Relaxed structures: MnZnS2

Biaxial strain was applied to MnZnS2 in the (001) plane. Positive strain is tensile. Indices refer to the conventional cell of the ordered crystal (Cm). On the hexagonal axes of the simpler crystal in which Mn and Zn aren't told apart, (001) is of the type {0001}. The atoms and the rest of the lattice relaxed, so that the only stress is the imposed one.

MnZnS2 (Cm), spin-polarized, relaxed in PBEsol (VASP):
{"group": "Cm", "cell": {"a": 6.482, "b": 3.812, "c": 6.33, "beta": 90.66}, "sites": [["Mn", "2a", 0.4973, 0.5, 0.5026], ["S", "2a", 0.0025, 0, 0.8767], ["S", "2a", 0.1654, 0.5, 0.3704], ["Zn", "2a", 0.1681, 0.5, 0.0023]]}

MnZnS2 (Cm), -0.75% biaxial strain in the (001) plane, spin-polarized, relaxed in PBEsol (VASP):
{"group": "Cm", "cell": {"a": 6.433, "b": 3.784, "c": 6.369, "beta": 90.63}, "sites": [["Mn", "2a", 0.4971, 0.5, 0.5044], ["S", "2a", 0.0027, 0, 0.8755], ["S", "2a", 0.1654, 0.5, 0.3687], ["Zn", "2a", 0.1682, 0.5, 0.0034]]}

MnZnS2 (Cm), +0.75% biaxial strain in the (001) plane, spin-polarized, relaxed in PBEsol (VASP):
{"group": "Cm", "cell": {"a": 6.53, "b": 3.841, "c": 6.29, "beta": 90.68}, "sites": [["Mn", "2a", 0.4974, 0.5, 0.5008], ["S", "2a", 0.0025, 0, 0.8779], ["S", "2a", 0.1653, 0.5, 0.3721], ["Zn", "2a", 0.1681, 0.5, 0.0012]]}

MnZnS2 (Cm), +1.5% biaxial strain in the (001) plane, spin-polarized, relaxed in PBEsol (VASP):
{"group": "Cm", "cell": {"a": 6.579, "b": 3.869, "c": 6.251, "beta": 90.68}, "sites": [["Mn", "2a", 0.4973, 0.5, 0.4989], ["S", "2a", 0.0026, 0, 0.879], ["S", "2a", 0.1651, 0.5, 0.3739], ["Zn", "2a", 0.1683, 0.5, 0.0002]]}

MnZnS2 (Cm), +1.5% biaxial strain in the (001) plane, other dimensions held, spin-polarized, relaxed in PBEsol (VASP):
{"group": "Cm", "cell": {"a": 6.579, "b": 3.869, "c": 6.33, "beta": 90.69}, "sites": [["Mn", "2a", 0.4975, 0.5, 0.5006], ["S", "2a", 0.0023, 0, 0.8781], ["S", "2a", 0.1654, 0.5, 0.3721], ["Zn", "2a", 0.1681, 0.5, 0.0012]]}
